Relaxed structures: LaZnAl

Shear strain was applied to LaZnAl between [11-20] and [1-100]. The strain is the decrease of the right angle between them, in hundredths of a radian. Only the atoms relaxed in the strained cells.

LaZnAl (P63mc), relaxed in r2SCAN (VASP):
{"group": "P6_3mc", "cell": {"a": 4.612, "c": 7.772}, "sites": [["Al", "2b", "1/3", "2/3", 0.7724], ["La", "2a", 0, 0, 0.497], ["Zn", "2b", "1/3", "2/3", 0.2088]]}

LaZnAl (P63mc), +1.12% shear strain between [11-20] and [1-100], relaxed in r2SCAN (VASP):
{"group": "P2_1", "cell": {"a": 4.59, "b": 7.772, "c": 4.613, "beta": 119.52}, "sites": [["Al", "2a", 0.3333, 0.2276, 0.6659], ["La", "2a", 0.0001, 0.503, 0.9978], ["Zn", "2a", 0.3333, 0.7912, 0.6666]]}

LaZnAl (P63mc), +1.12% shear strain between [11-20] and [1-100], relaxed in PBEsol (VASP):
{"group": "P2_1", "cell": {"a": 4.562, "b": 7.57, "c": 4.585, "beta": 119.52}, "sites": [["Al", "2a", 0.3333, 0.2284, 0.6659], ["La", "2a", 0.0001, 0.503, 0.9978], ["Zn", "2a", 0.3333, 0.7904, 0.6668]]}

LaZnAl (P63mc), +2.25% shear strain between [11-20] and [1-100], relaxed in r2SCAN (VASP):
{"group": "P2_1", "cell": {"a": 4.568, "b": 7.772, "c": 4.613, "beta": 119.03}, "sites": [["Al", "2a", 0.3333, 0.2275, 0.6651], ["La", "2a", 0.0002, 0.503, 0.9957], ["Zn", "2a", 0.3332, 0.7913, 0.6664]]}

LaZnAl (P63mc), +2.25% shear strain between [11-20] and [1-100], relaxed in PBEsol (VASP):
{"group": "P2_1", "cell": {"a": 4.54, "b": 7.57, "c": 4.585, "beta": 119.03}, "sites": [["Al", "2a", 0.3333, 0.2283, 0.6651], ["La", "2a", 0.0002, 0.503, 0.9955], ["Zn", "2a", 0.3332, 0.7906, 0.6669]]}

LaZnAl (P63mc), +3.38% shear strain between [11-20] and [1-100], relaxed in r2SCAN (VASP):
{"group": "P2_1", "cell": {"a": 4.545, "b": 7.772, "c": 4.613, "beta": 118.54}, "sites": [["Al", "2a", 0.3331, 0.2274, 0.6642], ["La", "2a", 0.0004, 0.503, 0.9938], ["Zn", "2a", 0.3334, 0.7914, 0.6664]]}

LaZnAl (P63mc), +3.38% shear strain between [11-20] and [1-100], relaxed in PBEsol (VASP):
{"group": "P2_1", "cell": {"a": 4.518, "b": 7.57, "c": 4.585, "beta": 118.54}, "sites": [["Al", "2a", 0.3333, 0.228, 0.6644], ["La", "2a", 0.0005, 0.503, 0.9933], ["Zn", "2a", 0.3331, 0.7908, 0.6669]]}
